Crystal record: Zr2GaSb3 (P-4m2)

The starting structure is a calculated one, made by putting other elements into a structure from the Materials Project or the Crystallography Open Database and relaxing it with the learned potential PET-OMat.

r2SCAN: meta-GGA DFT (our DFT code), gave the structure
PBEsol: plane-wave DFT (our DFT code), relaxed for itself

Computing times, on virtual CPUs of a shared AMD EPYC server
Method | k-points | One run
r2SCAN (our DFT code) | 9×9×4 | 57 s on 1 CPU
PBEsol (our DFT code) | 9×9×4 | 26 s on 1 CPU
r2SCAN-L (VASP) | 9×9×4 | not given
SCAN (VASP) | 9×9×4 | not given
HSE06 (our DFT code) | 7×7×3 | 85 s on 2 CPUs
One run is the wall time to compute the 6-atom cell from scratch, at fixed geometry with those k-points, plus any analysis of its bands, orbitals and charges, which differs between methods.

The plasma energy is the unscreened one, from the bands' slopes on the Fermi surface, which was sampled on a fine grid of its own, and not on the k-mesh. It is not the plasmon's energy, which is shifted by transitions between bands. Among metals that have been measured, Drude fits to optical data mostly come within 10% of such values for simple and noble metals. They are up to about 40% lower for transition metals and their compounds, and lower still for strongly correlated ones. The mean over directions is a root mean square, and can be far from the value in any one direction: here the values in the basal plane and along c differ by a factor of up to 2.6. The resistivity is only the part that phonons cause in a perfect, ordered crystal, by the Boltzmann equation with harmonic phonons and no thermal expansion. In tests, half of 74 compounds measured 1.1 to 2 times r2SCAN's value, or 1.2 to 2.1 times PBEsol's, in part from their defects. A quarter measured more, carbides often several times as much, and a few about a third less than was computed. The mean over directions is the inverse of the mean conductivity, and is near a polycrystal's value.

{"space_group": "P-4m2 (No. 115)", "abc_angstrom": [3.933, 3.933, 8.769], "angles": [90, 90, 90], "sites": [["Ga", "1a", 0, 0, 0], ["Zr", "2g", 0, 0.5, 0.2609], ["Sb", "1b", 0.5, 0.5, 0], ["Sb", "2g", 0.5, 0, 0.3839]]}

At 0 K, r2SCAN finds no imaginary vibration in a supercell of 108 atoms.

Method | Formation energy (eV/atom) | Volume per atom (Å³) | Resistivity from phonons at 300 K (mean over directions), in μΩ cm | Drude plasma energy (mean over directions), in eV
r2SCAN | −0.664 | 22.61 | 31.4 | 3.87
PBEsol | −0.654 | 21.89 | 27.5 | 3.81

It has no band gap in r2SCAN, and the states at the Fermi level are mainly Zr d and Sb p. It has none in HSE06 either.